GaB3As3Sb (Cm)

This crystal was modelled from GaAl3As3Sb (Cm; itself made from AlAs by substitution) by replacing Al by B.

r2SCAN: meta-GGA DFT (our DFT code), gave the structure
PBEsol: plane-wave DFT (our DFT code), relaxed for itself
PET-OMat-S: machine-learned potential, relaxed for itself

Computing times, on virtual CPUs of a shared AMD EPYC server
Method | k-points | One run
r2SCAN (our DFT code) | 10×10×5 | 2.2 min on 1 CPU
PBEsol (our DFT code) | 10×10×5 | 1.7 min on 1 CPU
rSCAN (VASP) | 10×10×5 | not given
M11-L (VASP) | 10×10×5 | not given
HSE06 (our DFT code) | 10×10×5 | 86 s on 8 CPUs
PET-OMat-S | n/a | under 1 s on 1 CPU
One run is the wall time to compute the 8-atom cell from scratch, at fixed geometry with those k-points, plus any analysis of its bands, orbitals and charges, which differs between methods.

The hardness isn't simulated, but is estimated as 0.151 times the shear modulus, by Teter's empirical rule. In tests on known covalent crystals, that was typically within 20% of the measured hardness, and at times 50% off. It leaves out the hardening of real samples by alloying, dopants and other defects. The density of states is a broadened average over interpolated bands, and can be 20% or more from the value at the Fermi level itself.

Monoclinic, Cm (No. 8), with a = 12.069 Å, b = 3.582 Å, c = 6.368 Å, β = 100.0°
B 2a (0.9999, 0, 0.013), 2a (0.2640, 0, 0.763), 2a (0.7418, 0, 0.240)
Ga 2a (0.4903, 0, 0.477)
As 2a (0.5653, 0, 0.164), 2a (0.8221, 0, 0.944), 2a (0.2916, 0, 0.427)
Sb 2a (0.0752, 0, 0.721)

Property | r2SCAN | PBEsol | PET-OMat-S
Formation energy (eV/atom) | 0.152 | 0.214 | 0.227
Volume per atom (Å³) | 16.95 | 16.63 | 17.30
Bulk modulus (GPa) | n/a | 100 | 91
Vickers hardness estimate (GPa) | n/a | 8.5 | 9.3
Density of states at E_F (states/eV per atom) | 0.08 | 0.15 | n/a
Shear modulus (GPa) | n/a | 56 | 61
Debye temperature from elasticity (K) | n/a | 411 | 430
Highest phonon at Γ (cm⁻¹) | 645 | 630 | 610

It has no band gap in r2SCAN. It has none in HSE06 either.

At 0 K, r2SCAN finds no imaginary vibration at the zone centre. In r2SCAN it is unstable against its elements.